Relaxed structures: InPS4

In InPS4, every P atom was replaced by As or Sb. Each began in the structure of InPS4, and the atoms and the lattice relaxed within its symmetry.

InPS4 (I-4), relaxed in SCAN (VASP):
{"group": "I-4", "cell": {"a": 5.714, "c": 9.031}, "sites": [["In", "2a", 0, 0, 0], ["P", "2d", 0, 0.5, 0.75], ["S", "8g", 0.195, 0.2676, 0.6312]]}

InSbS4 (I-4), relaxed in PBEsol (Quantum ESPRESSO):
{"group": "I-4", "cell": {"a": 5.721, "c": 9.988}, "sites": [["In", "2a", 0, 0, 0], ["S", "8g", 0.227, 0.239, 0.621], ["Sb", "2d", 0, 0.5, 0.75]]}

InSbS4 (I-4), relaxed in SCAN (VASP):
{"group": "I-4", "cell": {"a": 5.813, "c": 10.045}, "sites": [["In", "2a", 0, 0, 0], ["S", "8g", 0.2304, 0.2482, 0.6234], ["Sb", "2d", 0, 0.5, 0.75]]}

InAsS4 (I-4), held on the lattice of InPS4, relaxed in r2SCAN (VASP):
{"group": "I-4", "cell": {"a": 5.742, "c": 9.046}, "sites": [["As", "2d", 0, 0.5, 0.75], ["In", "2a", 0, 0, 0], ["S", "8g", 0.2055, 0.2522, 0.6246]]}

InAsS4 (I-4), held on the lattice of InPS4, relaxed in PBEsol (Quantum ESPRESSO):
{"group": "I-4", "cell": {"a": 5.649, "c": 8.953}, "sites": [["As", "2d", 0, 0.5, 0.75], ["In", "2a", 0, 0, 0], ["S", "8g", 0.2021, 0.2409, 0.6207]]}
